Relaxed structures: Fe3Ni3C2

A uniaxial stress strained Fe3Ni3C2 along [001]. Positive strain is tensile. Indices refer to the conventional cell of the ordered crystal (C2). On the hexagonal axes of the simpler crystal in which Fe and Ni aren't told apart, [001] is of the type <0001>. The atoms and the rest of the lattice relaxed, so that the only stress is the imposed one.

Fe3Ni3C2 (C2), -1.5% uniaxial strain along [001], spin-polarized, relaxed in PBEsol (Quantum ESPRESSO):
{"group": "C2", "cell": {"a": 7.844, "b": 4.597, "c": 4.241, "beta": 90.27}, "sites": [["C", "4c", 0.1676, 0.4992, 0.2514], ["Fe", "2a", 0, 0.3193, 0], ["Fe", "4c", 0.157, 0.163, 0.5048], ["Ni", "2b", 0, 0.6758, 0.5], ["Ni", "4c", 0.1624, 0.8402, 0.0083]]}

Fe3Ni3C2 (C2), -3% uniaxial strain along [001], spin-polarized, relaxed in PBEsol (Quantum ESPRESSO):
{"group": "C2", "cell": {"a": 7.885, "b": 4.623, "c": 4.176, "beta": 90.21}, "sites": [["C", "4c", 0.1678, 0.4993, 0.2511], ["Fe", "2a", 0, 0.3194, 0], ["Fe", "4c", 0.1568, 0.1626, 0.5047], ["Ni", "2b", 0, 0.6758, 0.5], ["Ni", "4c", 0.1619, 0.8405, 0.0084]]}

Fe3Ni3C2 (C2), -4.5% uniaxial strain along [001], spin-polarized, relaxed in PBEsol (Quantum ESPRESSO):
{"group": "C2", "cell": {"a": 7.931, "b": 4.651, "c": 4.112, "beta": 90.15}, "sites": [["C", "4c", 0.1679, 0.4993, 0.2507], ["Fe", "2a", 0, 0.3196, 0], ["Fe", "4c", 0.1567, 0.1623, 0.5045], ["Ni", "2b", 0, 0.6757, 0.5], ["Ni", "4c", 0.1613, 0.8408, 0.0085]]}

Fe3Ni3C2 (C2), -4.5% uniaxial strain along [001], other dimensions held, spin-polarized, relaxed in PBEsol (Quantum ESPRESSO):
{"group": "C2", "cell": {"a": 7.806, "b": 4.571, "c": 4.112, "beta": 90.33}, "sites": [["C", "4c", 0.1679, 0.4988, 0.2511], ["Fe", "2a", 0, 0.3178, 0], ["Fe", "4c", 0.1558, 0.1621, 0.5054], ["Ni", "2b", 0, 0.6777, 0.5], ["Ni", "4c", 0.1606, 0.8413, 0.0081]]}
